Orthorhombic Ba2Ag4Zn2SiGe from first principles

This crystal was derived from BaAg2ZnSn (Imm2) by replacing Sn by Si, then making a 1 + 1 superlattice of Si and Ge (100) planes ({100} on the underlying tetragonal axes).

Structure relaxed by r2SCAN in our DFT code. Relaxed separately: the hybrid HSE06 (our DFT code), PBEsol (our DFT code) and the machine-learned potential PET-OMat-S.

Computing times, on virtual CPUs of a shared AMD EPYC server
Method | k-points | One run
r2SCAN (our DFT code) | 7×7×3 | 1.9 min on 1 CPU
r2SCAN (GPAW) | 7×7×3 | not given
PBEsol (our DFT code) | 7×7×3 | 74 s on 1 CPU
M11-L (VASP) | 7×7×3 | not given
r2SCAN+SOC (our DFT code) | 7×7×3 | 2 min on 2 CPUs
HSEsol (our DFT code) | 7×7×3 | 69 s on 6 CPUs
HSE06 (our DFT code) | 7×7×3 | 70 s on 6 CPUs
PET-OMat-S | n/a | under 1 s on 1 CPU
One run is the wall time to compute the 10-atom cell from scratch, at fixed geometry with those k-points, plus any analysis of its bands, orbitals and charges, which differs between methods.

HSE06 tends to make a metal's bands too wide and its moments too large, so a GGA is often nearer to measurement. The density of states is a broadened average over interpolated bands, and can be 20% or more from the value at the Fermi level itself. The k-mesh alone can make changes of about 3% in the density of states, so its trend here is hardly resolved.

data_Ba2Ag4Zn2SiGe
_symmetry_space_group_name_H-M 'Pmm2'
_symmetry_Int_Tables_number 25
_cell_length_a 4.558
_cell_length_b 4.642
_cell_length_c 10.809
_cell_angle_alpha 90
_cell_angle_beta 90
_cell_angle_gamma 90
loop_
_atom_site_label
_atom_site_fract_x
_atom_site_fract_y
_atom_site_fract_z
Zn1 0 0 0.6315
Zn2 0.5 0.5 0.1255
Ag1 0 0 0.3835
Ag2 0.5 0.5 0.8764
Ag3 0 0.5 0.739
Ag4 0.5 0 0.2398
Ge1 0 0.5 0.2474
Si1 0.5 0 0.7497
Ba1 0 0 0.9971
Ba2 0.5 0.5 0.4991

At 0 K, PET-OMat-S finds no imaginary vibration in a supercell of 40 atoms.

Property | r2SCAN | HSE06 | PBEsol | PET-OMat-S
Formation energy (eV/atom) | −0.216 | −0.187 | −0.213 | −0.196
Volume per atom (Å³) | 22.87 | 23.36 | 22.06 | 23.70
Bulk modulus (GPa) | n/a | n/a | n/a | 50
Density of states within 0.4 eV of E_F (states/eV per atom) | 0.32 | 0.28 | 0.36 | n/a

It has no band gap in r2SCAN. It has none in HSEsol or HSE06 either.